Relaxed structures: Sn3Si2

In Sn3Si2, a fraction x of the Si atoms was replaced by Ge. Every composition used one cell of 10 atoms with 4 of these sites, and the atoms and the lattice relaxed.

Sn3Si2 (Imma), relaxed in PBEsol (our DFT code):
{"group": "Imma", "cell": {"a": 4.256, "b": 4.323, "c": 30.674}, "sites": [["Si", "4e", 0, 0.25, 0.6337], ["Si", "4e", 0, 0.25, 0.8266], ["Sn", "4e", 0, 0.25, 0.028], ["Sn", "4e", 0, 0.25, 0.221], ["Sn", "4e", 0, 0.25, 0.4141]]}

Sn3Si2 (Imma), relaxed in SOGGA (VASP):
{"group": "Imma", "cell": {"a": 4.238, "b": 4.308, "c": 30.519}, "sites": [["Si", "4e", 0, 0.25, 0.6338], ["Si", "4e", 0, 0.25, 0.8266], ["Sn", "4e", 0, 0.25, 0.028], ["Sn", "4e", 0, 0.25, 0.221], ["Sn", "4e", 0, 0.25, 0.4138]]}

Sn3Si2 (Imma), relaxed in HSE06 (our DFT code):
{"group": "Imma", "cell": {"a": 4.267, "b": 4.325, "c": 30.786}, "sites": [["Si", "4e", 0, 0.25, 0.6331], ["Si", "4e", 0, 0.25, 0.8265], ["Sn", "4e", 0, 0.25, 0.0279], ["Sn", "4e", 0, 0.25, 0.2213], ["Sn", "4e", 0, 0.25, 0.4148]]}

Sn3Si2 (Imma), relaxed in LDA (CP2K):
{"group": "Imma", "cell": {"a": 4.209, "b": 4.259, "c": 30.128}, "sites": [["Si", "4e", 0, 0.25, 0.6328], ["Si", "4e", 0, 0.25, 0.8265], ["Sn", "4e", 0, 0.25, 0.0278], ["Sn", "4e", 0, 0.25, 0.2215], ["Sn", "4e", 0, 0.25, 0.4153]]}

Sn6Si3Ge (Imm2), relaxed in PBEsol (our DFT code):
{"group": "Imm2", "cell": {"a": 4.283, "b": 4.339, "c": 30.79}, "sites": [["Ge", "2a", 0, 0, 0.3664], ["Si", "2a", 0, 0, 0.173], ["Si", "2b", 0, 0.5, 0.6337], ["Si", "2b", 0, 0.5, 0.8248], ["Sn", "2a", 0, 0, 0.5863], ["Sn", "2a", 0, 0, 0.7777], ["Sn", "2a", 0, 0, 0.9732], ["Sn", "2b", 0, 0.5, 0.0289], ["Sn", "2b", 0, 0.5, 0.2203], ["Sn", "2b", 0, 0.5, 0.4159]]}

Sn6Si3Ge (Imm2), relaxed in HSE06 (our DFT code):
{"group": "Imm2", "cell": {"a": 4.295, "b": 4.342, "c": 30.887}, "sites": [["Ge", "2b", 0, 0.5, 0.8669], ["Si", "2a", 0, 0, 0.1331], ["Si", "2a", 0, 0, 0.3249], ["Si", "2b", 0, 0.5, 0.6731], ["Sn", "2a", 0, 0, 0.5287], ["Sn", "2a", 0, 0, 0.7206], ["Sn", "2a", 0, 0, 0.9164], ["Sn", "2b", 0, 0.5, 0.0855], ["Sn", "2b", 0, 0.5, 0.2776], ["Sn", "2b", 0, 0.5, 0.4731]]}

Sn3SiGe (Imma), relaxed in PBEsol (our DFT code):
{"group": "Imma", "cell": {"a": 4.311, "b": 4.356, "c": 30.913}, "sites": [["Ge", "4e", 0, 0.25, 0.6336], ["Si", "4e", 0, 0.25, 0.8253], ["Sn", "4e", 0, 0.25, 0.0277], ["Sn", "4e", 0, 0.25, 0.2215], ["Sn", "4e", 0, 0.25, 0.4155]]}

Sn3SiGe (Imma), relaxed in SOGGA (VASP):
{"group": "Imma", "cell": {"a": 4.292, "b": 4.338, "c": 30.756}, "sites": [["Ge", "4e", 0, 0.25, 0.6337], ["Si", "4e", 0, 0.25, 0.8253], ["Sn", "4e", 0, 0.25, 0.0277], ["Sn", "4e", 0, 0.25, 0.2215], ["Sn", "4e", 0, 0.25, 0.4154]]}

Sn3SiGe (Imma), relaxed in HSE06 (our DFT code):
{"group": "Imma", "cell": {"a": 4.324, "b": 4.36, "c": 30.993}, "sites": [["Ge", "4e", 0, 0.25, 0.6331], ["Si", "4e", 0, 0.25, 0.8253], ["Sn", "4e", 0, 0.25, 0.0277], ["Sn", "4e", 0, 0.25, 0.2217], ["Sn", "4e", 0, 0.25, 0.4161]]}

Sn3SiGe (Imma), relaxed in LDA (CP2K):
{"group": "Imma", "cell": {"a": 4.257, "b": 4.285, "c": 30.339}, "sites": [["Ge", "4e", 0, 0.25, 0.6328], ["Si", "4e", 0, 0.25, 0.8254], ["Sn", "4e", 0, 0.25, 0.0276], ["Sn", "4e", 0, 0.25, 0.2219], ["Sn", "4e", 0, 0.25, 0.4165]]}

Sn6SiGe3 (Imm2), relaxed in PBEsol (our DFT code):
{"group": "Imm2", "cell": {"a": 4.342, "b": 4.373, "c": 31.03}, "sites": [["Ge", "2a", 0, 0, 0.8681], ["Ge", "2b", 0, 0.5, 0.1332], ["Ge", "2b", 0, 0.5, 0.3253], ["Si", "2a", 0, 0, 0.6738], ["Sn", "2a", 0, 0, 0.0844], ["Sn", "2a", 0, 0, 0.2767], ["Sn", "2a", 0, 0, 0.4731], ["Sn", "2b", 0, 0.5, 0.5282], ["Sn", "2b", 0, 0.5, 0.7204], ["Sn", "2b", 0, 0.5, 0.9168]]}

Sn6SiGe3 (Imm2), relaxed in HSE06 (our DFT code):
{"group": "Imm2", "cell": {"a": 4.352, "b": 4.38, "c": 31.103}, "sites": [["Ge", "2a", 0, 0, 0.8685], ["Ge", "2b", 0, 0.5, 0.1327], ["Ge", "2b", 0, 0.5, 0.3253], ["Si", "2a", 0, 0, 0.6739], ["Sn", "2a", 0, 0, 0.0838], ["Sn", "2a", 0, 0, 0.2767], ["Sn", "2a", 0, 0, 0.4731], ["Sn", "2b", 0, 0.5, 0.528], ["Sn", "2b", 0, 0.5, 0.7207], ["Sn", "2b", 0, 0.5, 0.9173]]}

Sn3Ge2 (Imma), relaxed in r2SCAN (our DFT code):
{"group": "Imma", "cell": {"a": 4.389, "b": 4.4, "c": 31.228}, "sites": [["Ge", "4e", 0, 0.25, 0.6313], ["Ge", "4e", 0, 0.25, 0.8261], ["Sn", "4e", 0, 0.25, 0.0274], ["Sn", "4e", 0, 0.25, 0.2222], ["Sn", "4e", 0, 0.25, 0.4171]]}

Sn3Ge2 (Imma), relaxed in PBEsol (our DFT code):
{"group": "Imma", "cell": {"a": 4.374, "b": 4.389, "c": 31.137}, "sites": [["Ge", "4e", 0, 0.25, 0.6738], ["Ge", "4e", 0, 0.25, 0.8685], ["Sn", "4e", 0, 0.25, 0.0831], ["Sn", "4e", 0, 0.25, 0.2778], ["Sn", "4e", 0, 0.25, 0.4726]]}

Sn3Ge2 (Imma), relaxed in SOGGA (VASP):
{"group": "Imma", "cell": {"a": 4.353, "b": 4.37, "c": 30.979}, "sites": [["Ge", "4e", 0, 0.25, 0.6316], ["Ge", "4e", 0, 0.25, 0.8262], ["Sn", "4e", 0, 0.25, 0.0275], ["Sn", "4e", 0, 0.25, 0.2221], ["Sn", "4e", 0, 0.25, 0.4168]]}

Sn3Ge2 (Imma), relaxed in HSE06 (our DFT code):
{"group": "Imma", "cell": {"a": 4.382, "b": 4.4, "c": 31.208}, "sites": [["Ge", "4e", 0, 0.25, 0.6311], ["Ge", "4e", 0, 0.25, 0.8261], ["Sn", "4e", 0, 0.25, 0.0273], ["Sn", "4e", 0, 0.25, 0.2223], ["Sn", "4e", 0, 0.25, 0.4173]]}

Sn3Ge2 (Imma), relaxed in LDA (CP2K):
{"group": "Imma", "cell": {"a": 4.308, "b": 4.316, "c": 30.538}, "sites": [["Ge", "4e", 0, 0.25, 0.631], ["Ge", "4e", 0, 0.25, 0.8262], ["Sn", "4e", 0, 0.25, 0.0273], ["Sn", "4e", 0, 0.25, 0.2225], ["Sn", "4e", 0, 0.25, 0.4177]]}
